BaSrAuSb (F-43m)

The starting structure is a calculated one from the Alexandria database (agm001375463).

VASP relaxed the cell in r2SCAN, with PBE PAW potentials (Sr_sv, Sb, Ba_sv_GW, Au), a 520 eV cutoff, Gaussian smearing of 0.02 eV. A copy was also relaxed with the hybrid HSE06 (VASP).

Computing times, on virtual CPUs of a shared Intel Xeon server
Method | k-points | One run
r2SCAN (VASP) | 7×7×7 | 90 s on 1 CPU
LMBJ (VASP) | 7×7×7 | 79 s on 1 CPU
MS2 (VASP) | 7×7×7 | 4.3 min on 1 CPU
DD-r2SCANH (VASP) | 4×4×4 | 3.9 min on 2 CPUs
HSE06 (VASP) | 3×3×3 | 3.2 min on 1 CPU
One run is the wall time to compute the 4-atom cell from scratch, at fixed geometry with those k-points, plus any analysis of its bands, orbitals and charges, which differs between methods. One run of DD-r2SCANH (VASP) leaves out the run for its permittivity. Semilocal runs correct the energies, forces and stresses of HSE06 (VASP) for a coarse k-mesh, and a single run's time leaves them out.

Spin-orbit coupling is left out of the gap, though the crystal holds Sb. A mobility here is the drift mobility that phonons alone allow, with no impurities, defects or alloy disorder; a Hall mobility can be 0.6 to 2 times that. It is from the Boltzmann equation at the r2SCAN geometry, with bands fitted to a separate HSE06 run and spin–orbit coupling added. The phonons and couplings are PBEsol's, as the program for them takes no meta-GGA. The phonons are adjusted to match the speeds of sound and zone-centre vibrations of r2SCAN (VASP), and PBEsol's permittivity is lowered by a rule tuned to measured ones. In tests with r2SCAN the mobility was 0.7 to 1.2 times the highest measured one for the purest crystals (Si, Ge, GaAs and InP). Across 33 crystals this ratio was typically 1.3, as it was with PBEsol, and between 0.8 and 5 in four cases out of five. A change of under about 10% can be numerical. The HSE06 k-mesh is coarse, which can put its gap about 0.05 eV off.

data_BaSrAuSb
_symmetry_space_group_name_H-M 'F-43m'
_symmetry_Int_Tables_number 216
_cell_length_a 8.087
_cell_length_b 8.087
_cell_length_c 8.087
_cell_angle_alpha 90
_cell_angle_beta 90
_cell_angle_gamma 90
loop_
_atom_site_label
_atom_site_fract_x
_atom_site_fract_y
_atom_site_fract_z
Sr1 0 0 0.5
Sb1 0.25 0.25 0.75
Ba1 0 0 0
Au1 0.25 0.25 0.25

At 0 K, r2SCAN finds no imaginary vibration at the zone centre.

Method | Band gap (eV) | Formation energy (eV/atom) | Volume per atom (Å³) | Electron mobility at 300 K (mean over directions), in cm²/(V s)
r2SCAN | 0.88 | −1.083 | 33.06 | 356
HSE06 | 0.93 | −1.000 | 33.22 | n/a

In r2SCAN the gap is indirect; the valence edge is mainly Sb p and Au s. LDA in the program GPAW disagrees on the band gap, giving 0.46 eV. Local-orbital LDA in the program PySCF disagrees on the band gap, giving 0.48 eV.